Computed properties of TaMo7W (Imm2)

TaMo7W was derived from TaW8 (I4/mmm) by replacing 87.5% of the W by Mo in an ordered pattern.

Method
We optimised the atoms and lattice with plane-wave r2SCAN in VASP, keeping the symmetry. For comparison we relaxed it with PBEsol (Quantum ESPRESSO) and the machine-learned potential SevenNet-0.

Computing times, on virtual CPUs of a shared AMD EPYC server
Method | k-points | One run
r2SCAN (VASP) | 9×9×9 | not given
r2SCAN (GPAW) | 9×9×9 | 13 min on 8 CPUs
PBEsol (Quantum ESPRESSO) | 9×9×9 | not given
SevenNet-0 | n/a | under 1 s on 1 CPU
One run is the wall time to compute the 9-atom cell from scratch, at fixed geometry with those k-points, plus any analysis of its bands, orbitals and charges, which differs between methods.

The density of states is a broadened average over interpolated bands, and can be 20% or more from the value at the Fermi level itself.

Structure
Orthorhombic, Imm2 (No. 44), with a = 3.170 Å, b = 9.516 Å, c = 9.514 Å
Ta 2a (0, 0, 0.000)
Mo 4d (0, 0.331, 0.331), 4d (0, 0.331, 0.669), 2a (0, 0, 0.334), 4d (0, 0.334, 0.000)
W 2a (0, 0, 0.666)

Stability
At 0 K, SevenNet-0 finds no imaginary vibration in a supercell of 18 atoms. Its r2SCAN energy of mixing from TaW8 and TaMo8 in the I4/mmm structure is −4 meV/atom.

Properties
Property | r2SCAN | PBEsol | SevenNet-0
Formation energy (eV/atom) | −0.067 | −0.066 | −0.092
Volume per atom (Å³) | 15.94 | 15.55 | 16.24
Bulk modulus (GPa) | n/a | n/a | 241
Density of states within 0.4 eV of E_F (states/eV per atom) | 0.48 | 0.53 | n/a

It has no band gap in r2SCAN, and the states at the Fermi level are mainly Mo d.